Relaxed structures: Ni3AuC

In Ni3AuC, one C atom in 7 was replaced by B or N. All runs used one cell of 35 atoms, in which the atoms and the lattice relaxed.

B substituting for C in Ni3AuC (Pm-3m), 1 in 7, spin-polarized, relaxed in r2SCAN:
{"group": "R-3", "cell": {"a": 14.272, "c": 6.612}, "sites": [["Au", "3a", 0, 0, 0], ["Au", "18f", 0.0473, 0.2362, 0.6639], ["B", "3b", 0, 0, 0.5], ["C", "18f", 0.0487, 0.2399, 0.1634], ["Ni", "9e", 0, 0.5, 0], ["Ni", "18f", 0.0232, 0.6201, 0.3381], ["Ni", "18f", 0.0239, 0.1208, 0.3273], ["Ni", "18f", 0.0721, 0.8559, 0.9999]]}

B substituting for C in Ni3AuC (Pm-3m), 1 in 7, spin-polarized, relaxed in PBEsol:
{"group": "R-3", "cell": {"a": 14.195, "c": 6.58}, "sites": [["Au", "3a", 0, 0, 0], ["Au", "18f", 0.0471, 0.236, 0.6633], ["B", "3b", 0, 0, 0.5], ["C", "18f", 0.0488, 0.24, 0.1632], ["Ni", "9e", 0, 0.5, 0], ["Ni", "18f", 0.023, 0.62, 0.339], ["Ni", "18f", 0.0238, 0.121, 0.3268], ["Ni", "18f", 0.0721, 0.8558, 0.9999]]}

B substituting for C in Ni3AuC (Pm-3m), 1 in 7, spin-polarized, relaxed in r2SCAN+rVV10:
{"group": "R-3", "cell": {"a": 14.222, "c": 6.589}, "sites": [["Au", "3a", 0, 0, 0], ["Au", "18f", 0.0474, 0.2363, 0.664], ["B", "3b", 0, 0, 0.5], ["C", "18f", 0.0488, 0.2398, 0.1634], ["Ni", "9e", 0, 0.5, 0], ["Ni", "18f", 0.0233, 0.6202, 0.3379], ["Ni", "18f", 0.0239, 0.1208, 0.3275], ["Ni", "18f", 0.072, 0.8558, 0.9999]]}

N substituting for C in Ni3AuC (Pm-3m), 1 in 7, spin-polarized, relaxed in r2SCAN:
{"group": "R-3", "cell": {"a": 14.251, "c": 6.599}, "sites": [["Au", "3a", 0, 0, 0], ["Au", "18f", 0.0474, 0.2379, 0.6668], ["C", "18f", 0.0464, 0.2368, 0.1692], ["N", "3b", 0, 0, 0.5], ["Ni", "9e", 0, 0.5, 0], ["Ni", "18f", 0.023, 0.6183, 0.3319], ["Ni", "18f", 0.0238, 0.1199, 0.3325], ["Ni", "18f", 0.0719, 0.8575, 0.0001]]}

N substituting for C in Ni3AuC (Pm-3m), 1 in 7, spin-polarized, relaxed in PBEsol:
{"group": "R-3", "cell": {"a": 14.174, "c": 6.563}, "sites": [["Au", "3a", 0, 0, 0], ["Au", "18f", 0.0487, 0.2383, 0.6676], ["C", "18f", 0.0462, 0.2366, 0.1698], ["N", "3b", 0, 0, 0.5], ["Ni", "9e", 0, 0.5, 0], ["Ni", "18f", 0.0229, 0.6192, 0.3299], ["Ni", "18f", 0.0247, 0.1204, 0.332], ["Ni", "18f", 0.0709, 0.8574, 0.0018]]}

N substituting for C in Ni3AuC (Pm-3m), 1 in 7, spin-polarized, relaxed in r2SCAN+rVV10:
{"group": "R-3", "cell": {"a": 14.202, "c": 6.576}, "sites": [["Au", "3a", 0, 0, 0], ["Au", "18f", 0.0475, 0.2379, 0.6668], ["C", "18f", 0.0464, 0.2368, 0.1692], ["N", "3b", 0, 0, 0.5], ["Ni", "9e", 0, 0.5, 0], ["Ni", "18f", 0.023, 0.6183, 0.3318], ["Ni", "18f", 0.0238, 0.1198, 0.3326], ["Ni", "18f", 0.0719, 0.8575, 0.0001]]}
